Relaxed structures: Al5P3As2

One point defect at a time was put into Al5P3As2: Al vacancy (site 3 of 5); Al-on-As antisite (site 2 of 2); P-on-As antisite (site 2 of 2). The perfect cell has 30 atoms. Its lattice was held, and the atoms relaxed.

Al5P3As2 (R3m), relaxed in PBEsol (VASP):
{"group": "R3m", "cell": {"a": 3.927, "c": 48.092}, "sites": [["Al", "3a", 0, 0, 0.2016], ["Al", "3a", 0, 0, 0.4008], ["Al", "3a", 0, 0, 0.6], ["Al", "3a", 0, 0, 0.7992], ["Al", "3a", 0, 0, 0.9984], ["As", "3a", 0, 0, 0.1506], ["As", "3a", 0, 0, 0.3498], ["P", "3a", 0, 0, 0.5507], ["P", "3a", 0, 0, 0.7499], ["P", "3a", 0, 0, 0.9491]]}

A neutral Al vacancy (site 3 of 5) in Al5P3As2 (R3m), 30-atom cell, spin-polarized, relaxed in PBEsol (VASP):
29
Lattice="-5.8908 -3.401 0 -5.8908 3.401 0 1.9636 -1.1337 -16.0308" pbc="T T T"
As -7.854 -2.26 -15.204
As -3.926 -2.268 -15.206
As -5.897 1.129 -15.204
Al -7.857 -2.254 -12.717
Al -3.922 -2.27 -12.721
Al -5.904 1.129 -12.717
P -7.86 0.003 -11.972
P -3.93 0.001 -11.991
P -0.003 0.002 -11.991
Al -5.888 -3.397 -9.611
Al -3.93 -0.004 -9.611
As -1.96 -1.413 -8.878
As -9.575 -0.997 -8.878
As -6.145 -0.987 -8.879
Al -1.959 -1.162 -6.4
Al -9.791 -1.123 -6.4
Al -5.908 -1.124 -6.404
P -3.936 -2.262 -5.606
P -5.874 1.138 -5.608
P -1.959 1.117 -5.608
Al -3.932 -2.265 -3.221
Al -5.882 1.136 -3.225
Al -1.962 1.125 -3.225
P -7.851 -0.002 -2.455
P -3.925 0.001 -2.437
P 0 -0.002 -2.437
Al -7.856 0.001 -0.066
Al -3.928 0.001 -0.054
Al -0.001 0 -0.054

A neutral Al-on-As antisite (site 2 of 2) in Al5P3As2 (R3m), 30-atom cell, relaxed in PBEsol (VASP):
30
Lattice="-5.8908 -3.401 0 -5.8908 3.401 0 1.9636 -1.1337 -16.0308" pbc="T T T"
As -3.928 -2.272 -15.276
As -5.887 1.136 -15.276
As -1.968 1.136 -15.253
Al -3.929 -2.277 -12.844
Al -5.883 1.14 -12.844
Al -1.975 1.14 -12.827
P -7.843 0.011 -12.108
P -3.931 -0.016 -12.108
P -0.013 0.007 -12.11
Al -7.856 0.006 -9.765
Al -3.933 -0.002 -9.765
Al 0.006 -0.003 -9.767
As -5.896 -1.135 -8.795
As -1.965 -1.129 -8.795
Al -3.925 2.266 -8.591
Al -5.89 -1.135 -6.302
Al -1.962 -1.134 -6.302
Al -3.924 2.265 -6.13
P -3.926 -2.231 -5.515
P -5.922 1.114 -5.515
P -1.929 1.114 -5.511
Al -3.925 -2.24 -3.165
Al -5.913 1.118 -3.165
Al -1.94 1.12 -3.163
P -7.871 -0.01 -2.427
P -3.926 0.019 -2.427
P 0.02 -0.011 -2.436
Al -7.862 -0.004 -0.08
Al -3.928 0.008 -0.08
Al 0.007 -0.004 -0.093

A neutral P-on-As antisite (site 2 of 2) in Al5P3As2 (R3m), 30-atom cell, relaxed in PBEsol (VASP):
30
Lattice="-5.8908 -3.401 0 -5.8908 3.401 0 1.9636 -1.1337 -16.0308" pbc="T T T"
As -3.927 -2.265 -15.232
As -5.893 1.132 -15.232
As -1.961 1.132 -15.235
Al -3.927 -2.265 -12.771
Al -5.893 1.132 -12.771
Al -1.961 1.132 -12.774
P -7.861 -0.004 -12.008
P -3.927 0.007 -12.008
P 0.006 -0.004 -12.008
Al -7.902 -0.028 -9.632
Al 0.048 -0.028 -9.632
Al -3.927 0.055 -9.632
As -5.891 -1.134 -8.796
As -1.964 -1.134 -8.796
P -3.927 2.267 -8.792
Al -3.927 2.267 -6.4
Al -5.891 -1.133 -6.342
Al -1.964 -1.134 -6.342
P -3.928 -2.277 -5.596
P -5.883 1.139 -5.596
P -1.972 1.138 -5.596
Al -3.928 -2.274 -3.219
Al -5.885 1.138 -3.219
Al -1.968 1.136 -3.219
P -7.851 0.002 -2.454
P -3.927 -0.004 -2.454
P -0.004 0.002 -2.449
Al -7.853 0.001 -0.08
Al -3.927 -0.001 -0.08
Al -0.001 0.001 -0.073
